Relaxed structures: HfS2

In a sheet of HfS2, every Hf atom was replaced by Ti, Zr, Nb or Sn. Each began in the structure of HfS2, and the atoms and the in-plane lattice relaxed within its symmetry.

A sheet of TiS2, held on the lattice of HfS2, relaxed in PBE (VASP):
3
Lattice="-3.6433 0 0 1.8216 -3.1552 0 0 0 15.9081" pbc="T T F"
S 0 -2.103 6.633
Ti 0 0 7.954
S -1.822 -1.052 9.275
